Trigonal Dy2Fe17C3 from first principles

The starting structure is Materials Project mp-1190738.

VASP relaxed the atoms and the lattice in PBE, with PBE PAW potentials (C, Fe_pv, Dy_3), a 520 eV cutoff, Gaussian smearing of 0.1 eV and 4×4×4 k-points along the computed cell's own vectors. The spins are collinear and spin–orbit coupling is left out, so no moment has an orbital part. An atom's moment is the part within a sphere round it, so the atoms' moments needn't add up to the cell's. In a test, such moments on V to Ni lay typically 0.2 to 0.4 μB from measured ordered moments.

Computing times, on virtual CPUs of a shared Intel Xeon server
Method | k-points | Work | Runs | Total CPU time
PBE (VASP) | 4×4×4 | 1 cell of 22 atoms, relaxed | 2 | 67 min
A total includes any relaxation, mostly from another method's geometry, and further runs for band edges, spin states, other properties or references, whose cells and meshes can differ.

The 4f electrons of Dy are frozen in the core, as in Dy³⁺, so no computed moment includes theirs. By Hund's rules the free ion has 10 μB, from spin and orbit together, and a crystal's field can lower that. The PBE formation energy is against the pure elements, each relaxed by the same method, and has no fitted corrections. In a test on known compounds, such values lay typically 0.05 eV per atom from measured enthalpies, and over 0.18 in one case of ten. It doesn't show whether the crystal is stable against other compounds.

The crystal is trigonal, R-3m (No. 166, hexagonal axes), with a = 8.606 Å, c = 12.489 Å. These and the sites are of the conventional cell, and the computed one has 22 atoms.

Element | Site | Position | Spin moment in PBE, without the 4f electrons of Dy (μB)
C | 9e | 0, 1/2, 0 | −0.13
Fe | 9d | 0, 1/2, 1/2 | 2.44
Fe | 18f | 0, 0.2839, 0 | 1.75
Fe | 18h | 0.5041, 0.0082, 0.1525 | 2.15
Fe | 6c | 0, 0, 0.0955 | 2.61
Dy | 6c | 0, 0, 0.3436 | −0.31

Net spin moment of the 22-atom cell, without the 4f electrons of Dy: PBE gives 34.22 μB
Formation energy: PBE gives −0.086 eV/atom
Volume: PBE gives 12.14 Å³ per atom

In PBE the state given has parallel spins, and no gap or one of under 0.1 eV. Its spins started with sizes of 3 μB on Fe. The crystal was relaxed from a start with parallel spins. No other order was tried, so the true one is left open. The relaxation kept the symmetry of the atoms and their starting spins. Any distortions of under 0.02 Å were then averaged out.